Relaxed structures: TiTaNbRu3

In TiTaNbRu3, every Ti atom was replaced by Zr, Hf or W. Each began in the structure of TiTaNbRu3, and the atoms and the lattice relaxed within its symmetry.

ZrTaNbRu3 (P4mm), relaxed in PBEsol:
{"group": "P4mm", "cell": {"a": 3.101, "c": 9.97}, "sites": [["Nb", "1a", 0, 0, 0.6674], ["Ru", "1b", 0.5, 0.5, 0.1508], ["Ru", "1b", 0.5, 0.5, 0.5118], ["Ru", "1b", 0.5, 0.5, 0.8387], ["Ta", "1a", 0, 0, 0.9974], ["Zr", "1a", 0, 0, 0.3339]]}

ZrTaNbRu3 (P4mm), relaxed in r2SCAN+rVV10:
{"group": "P4mm", "cell": {"a": 3.118, "c": 9.973}, "sites": [["Nb", "1a", 0, 0, 0.6673], ["Ru", "1b", 0.5, 0.5, 0.1504], ["Ru", "1b", 0.5, 0.5, 0.5115], ["Ru", "1b", 0.5, 0.5, 0.8395], ["Ta", "1a", 0, 0, 0.9972], ["Zr", "1a", 0, 0, 0.334]]}

HfTaNbRu3 (P4mm), relaxed in PBEsol:
{"group": "P4mm", "cell": {"a": 3.109, "c": 9.827}, "sites": [["Hf", "1a", 0, 0, 0.3337], ["Nb", "1a", 0, 0, 0.6664], ["Ru", "1b", 0.5, 0.5, 0.1595], ["Ru", "1b", 0.5, 0.5, 0.4992], ["Ru", "1b", 0.5, 0.5, 0.843], ["Ta", "1a", 0, 0, 0.9982]]}

HfTaNbRu3 (P4mm), relaxed in r2SCAN+rVV10:
{"group": "P4mm", "cell": {"a": 3.121, "c": 9.851}, "sites": [["Hf", "1a", 0, 0, 0.3336], ["Nb", "1a", 0, 0, 0.6663], ["Ru", "1b", 0.5, 0.5, 0.1596], ["Ru", "1b", 0.5, 0.5, 0.4974], ["Ru", "1b", 0.5, 0.5, 0.8447], ["Ta", "1a", 0, 0, 0.9984]]}

WTaNbRu3 (P4mm), unstable to distortion according to a learned potential, relaxed in r2SCAN+rVV10:
{"group": "P4mm", "cell": {"a": 2.981, "c": 10.427}, "sites": [["Nb", "1a", 0, 0, 0.6695], ["Ru", "1b", 0.5, 0.5, 0.1627], ["Ru", "1b", 0.5, 0.5, 0.4808], ["Ru", "1b", 0.5, 0.5, 0.852], ["Ta", "1a", 0, 0, 0.0022], ["W", "1a", 0, 0, 0.3328]]}
